Rb2Pb2Br3I3 (P-4m2)

This crystal was modelled from Cs2Pb2Br3I3 (P-4m2; itself made from CsPbBr3 by substitution) by replacing Cs by Rb.

Quantum ESPRESSO relaxed the cell in PBE, with GBRV 1.5 ultrasoft PBE pseudopotentials, cutoffs of 45 Ry for the orbitals and 360 Ry for the density, and Gaussian smearing of 0.02 eV. That geometry also served for the hybrid HSE06@PBE (GPAW). A copy was also relaxed with the machine-learned potential MACE-MPA-0+D3(BJ).

Computing times, on virtual CPUs of a shared server
Method | k-points | One run
PBE (Quantum ESPRESSO) | 4×4×2 | 2.6 min on 4 CPUs
HSE06@PBE (GPAW) | 2×2×1 | not given
MACE-MPA-0+D3(BJ) | n/a | under 1 s on 1 CPU
One run is the wall time to compute the 10-atom cell from scratch, at fixed geometry with those k-points, plus any analysis of its bands, orbitals and charges, which differs between methods.

A machine-learned potential finds that this structure, once disturbed, distorts and gains at least 50 meV per atom. Spin-orbit coupling is left out of the properties listed below, though the crystal holds I and Pb. The formation energy's elemental references include the Br2 molecule and the I2 molecule.

data_Rb2Pb2Br3I3
_symmetry_space_group_name_H-M 'P-4m2'
_symmetry_Int_Tables_number 115
_cell_length_a 6.153
_cell_length_b 6.153
_cell_length_c 12.487
_cell_angle_alpha 90
_cell_angle_beta 90
_cell_angle_gamma 90
loop_
_atom_site_label
_atom_site_fract_x
_atom_site_fract_y
_atom_site_fract_z
Br1 0.5 0 0.2919
Br2 0.5 0.5 0.5
I1 0 0.5 0.2217
I2 0.5 0.5 0
Rb1 0 0 0
Rb2 0 0 0.5
Pb1 0.5 0.5 0.2626

At 0 K, MACE-MPA-0+D3(BJ) finds it unstable, with imaginary vibration at the zone centre (down to 32i cm⁻¹).

Band gap (eV): PBE gives 1.78, HSE06@PBE gives 2.31
Formation energy (eV/atom): PBE gives −1.192, MACE-MPA-0+D3(BJ) gives −1.336
Volume per atom (Å³): PBE gives 47.27, MACE-MPA-0+D3(BJ) gives 45.70

In PBE the gap is indirect; the valence edge is mainly I p, Br p and Pb s; the conduction edge is mainly Pb p.